Relaxed structures: CoRuAl2

Films of CoRuAl2 with (110) faces were cut to different thicknesses. Each has the bulk's composition, and bare surfaces. The in-plane lattice was held at the bulk's, and all atoms relaxed.

The (110) surface of CoRuAl2 (P4/mmm), 4.1 Å film, relaxed in PBEsol:
8
Lattice="5.7925 0 0 0 4.1205 0 0 0 15.0597" pbc="T T F"
Al 1.451 0 6.422
Al 4.341 0 6.422
Ru 2.896 2.06 6.494
Co 0 2.06 6.731
Co 0 0 8.328
Ru 2.896 0 8.566
Al 1.451 2.06 8.638
Al 4.341 2.06 8.638
